Relaxed structures: Mg2PCl

In Mg2PCl, one Cl atom in 7 was replaced by S, Se or Te. All runs used one cell of 28 atoms, in which the atoms and the lattice relaxed.

Mg2PCl (R3m), relaxed in PBE (VASP):
{"group": "R3m", "cell": {"a": 4.251, "c": 19.944}, "sites": [["Cl", "3a", 0, 0, 0.6226], ["Mg", "3a", 0, 0, 0.2379], ["Mg", "3a", 0, 0, 0.7711], ["P", "3a", 0, 0, 0.1183]]}

S substituting for Cl in Mg2PCl (R3m), 1 in 7, relaxed in PBE (VASP):
{"group": "R3", "cell": {"a": 11.144, "c": 20.174}, "sites": [["Cl", "9b", 0.0407, 0.2343, 0.5755], ["Cl", "9b", 0.1484, 0.7158, 0.9094], ["Mg", "3a", 0, 0, 0.0418], ["Mg", "3a", 0, 0, 0.526], ["Mg", "9b", 0.0465, 0.2373, 0.7188], ["Mg", "9b", 0.0499, 0.2355, 0.1922], ["Mg", "9b", 0.1446, 0.7173, 0.0546], ["Mg", "9b", 0.1612, 0.7097, 0.5244], ["P", "3a", 0, 0, 0.4071], ["P", "9b", 0.0452, 0.2354, 0.0736], ["P", "9b", 0.1407, 0.7137, 0.4055], ["S", "3a", 0, 0, 0.9133]]}

Se substituting for Cl in Mg2PCl (R3m), 1 in 7, relaxed in PBE (VASP):
{"group": "R3", "cell": {"a": 11.154, "c": 20.41}, "sites": [["Cl", "9b", 0.0477, 0.8146, 0.7576], ["Cl", "9b", 0.1423, 0.4338, 0.0919], ["Mg", "3a", 0, 0, 0.4754], ["Mg", "3a", 0, 0, 0.9525], ["Mg", "9b", 0.0455, 0.8223, 0.1452], ["Mg", "9b", 0.0523, 0.8124, 0.6122], ["Mg", "9b", 0.1435, 0.4294, 0.9473], ["Mg", "9b", 0.146, 0.4304, 0.4733], ["P", "3a", 0, 0, 0.5931], ["P", "9b", 0.0482, 0.8069, 0.2632], ["P", "9b", 0.1417, 0.4306, 0.5905], ["Se", "3a", 0, 0, 0.0852]]}

Te substituting for Cl in Mg2PCl (R3m), 1 in 7, spin-polarized, relaxed in PBE (VASP):
{"group": "R3", "cell": {"a": 11.168, "c": 20.879}, "sites": [["Cl", "9b", 0.0443, 0.8141, 0.7586], ["Cl", "9b", 0.1467, 0.4373, 0.0942], ["Mg", "3a", 0, 0, 0.4784], ["Mg", "3a", 0, 0, 0.9443], ["Mg", "9b", 0.0503, 0.8129, 0.1494], ["Mg", "9b", 0.0548, 0.8142, 0.6122], ["Mg", "9b", 0.1431, 0.4296, 0.4721], ["Mg", "9b", 0.1449, 0.4298, 0.9448], ["P", "3a", 0, 0, 0.5939], ["P", "9b", 0.0497, 0.8058, 0.2655], ["P", "9b", 0.1397, 0.4296, 0.5868], ["Te", "3a", 0, 0, 0.0831]]}
